Relaxed structures: CdSe2

Films of CdSe2 with (001) faces were cut to different thicknesses. Each has the bulk's composition, and bare surfaces. The in-plane lattice was held at the bulk's, and all atoms relaxed.

The (001) surface of CdSe2 (Pa-3), 6.7 Å film, relaxed in PBE (VASP):
12
Lattice="6.7468 0 0 0 6.7468 0 0 0 17.7578" pbc="T T F"
Se 6.077 2.603 6.374
Se 4.043 5.976 6.374
Cd 6.411 0.054 7.519
Cd 3.709 3.427 7.519
Se 2.612 0.717 7.618
Se 0.762 4.09 7.618
Se 5.985 0.717 10.14
Se 4.135 4.09 10.14
Cd 3.038 0.054 10.239
Cd 0.336 3.427 10.239
Se 2.704 2.603 11.384
Se 0.67 5.976 11.384

The (001) surface of CdSe2 (Pa-3), 10.1 Å film, relaxed in PBE (VASP):
18
Lattice="6.7468 0 0 0 6.7468 0 0 0 21.1319" pbc="T T F"
Se 6.098 2.539 6.359
Se 4.022 5.913 6.359
Cd 3.597 3.286 7.331
Cd 6.524 6.659 7.331
Se 2.676 0.597 7.752
Se 0.697 3.97 7.752
Se 6.021 0.703 9.923
Se 4.099 4.077 9.923
Cd 3.373 0 10.566
Cd 0 3.373 10.566
Se 2.647 2.67 11.209
Se 0.726 6.044 11.209
Se 6.05 2.776 13.38
Se 4.07 6.15 13.38
Cd 0.223 0.087 13.801
Cd 3.15 3.461 13.801
Se 2.725 0.834 14.773
Se 0.648 4.208 14.773

The (001) surface of CdSe2 (Pa-3), 13.5 Å film, relaxed in PBE (VASP):
24
Lattice="6.7468 0 0 0 6.7468 0 0 0 24.5059" pbc="T T F"
Se 6.095 2.583 6.342
Se 4.025 5.957 6.342
Cd 3.645 3.353 7.38
Cd 6.475 6.726 7.38
Se 2.642 0.66 7.68
Se 0.731 4.033 7.68
Se 6.003 0.744 9.961
Se 4.118 4.117 9.961
Cd 3.221 0.07 10.392
Cd 0.152 3.444 10.392
Se 2.713 2.71 11.301
Se 0.661 6.083 11.301
Se 6.086 2.71 13.205
Se 4.034 6.083 13.205
Cd 6.595 0.07 14.114
Cd 3.526 3.444 14.114
Se 2.629 0.744 14.545
Se 0.744 4.117 14.545
Se 6.016 0.66 16.825
Se 4.105 4.033 16.825
Cd 0.272 3.353 17.126
Cd 3.102 6.726 17.126
Se 2.721 2.583 18.164
Se 0.652 5.957 18.164
